Trigonal RuIrNi from first principles

RuIrNi was modelled from RuCoNi (P3m1; itself made from Co by substitution) by replacing Co by Ir.

Method
VASP relaxed the cell in PBE, with PBE PAW potentials (Ni, Ru_pv, Ir), a 500 eV cutoff, Gaussian smearing of 0.1 eV. A copy was also relaxed with the machine-learned potential PET-OMat-S.

Computing times, on virtual CPUs of a shared server
Method | k-points | One run
PBE (VASP) | 18×18×7 | 4.4 min on 1 CPU
r2SCAN (VASP) | 18×18×7 | 6.1 min on 4 CPUs
PET-OMat-S | n/a | under 1 s on 1 CPU
One run is the wall time to compute the 3-atom cell from scratch, at fixed geometry with those k-points, plus any analysis of its bands, orbitals and charges, which differs between methods.

The plasma energy is the unscreened one, from the bands' slopes on the Fermi surface, which was sampled on a fine grid of its own, and not on the k-mesh. It is not the plasmon's energy, which is shifted by transitions between bands. Among metals that have been measured, Drude fits to optical data mostly come within 10% of such values for simple and noble metals. They are up to about 40% lower for transition metals and their compounds, and lower still for strongly correlated ones. The mean over directions is a root mean square. Spin-orbit coupling can matter with Ir: in tests on metals with 5d elements, it lowered the plasma energy by 5% typically and 17% at most. The spins were started parallel, and another order may lie lower.

Structure
data_RuIrNi
_symmetry_space_group_name_H-M 'P3m1'
_symmetry_Int_Tables_number 156
_cell_length_a 2.681
_cell_length_b 2.681
_cell_length_c 6.397
_cell_angle_alpha 90
_cell_angle_beta 90
_cell_angle_gamma 120
loop_
_atom_site_label
_atom_site_fract_x
_atom_site_fract_y
_atom_site_fract_z
Ir1 0 0 0.9979
Ni1 0.6667 0.3333 0.6636
Ru1 0.3333 0.6667 0.3386

Properties
Property | PBE | PET-OMat-S
Formation energy (eV/atom) | 0.069 | 0.071
Spin moment per atom (μB) | 0.08 | n/a
Volume per atom (Å³) | 13.27 | 13.24
Drude plasma energy (mean over directions), in eV | 6.91 | n/a

It has no band gap in PBE, and the states at the Fermi level are mainly Ni d, Ru d and Ir d. With 24×24×9 k-points in place of 18×18×7, PBE gives a spin moment per atom of 0.00 μB. r2SCAN in the program VASP disagrees on the spin moment per atom, giving 0.29 μB.

Stability
At 0 K, PET-OMat-S finds no imaginary vibration in a supercell of 48 atoms. In PBE it is unstable against its elements.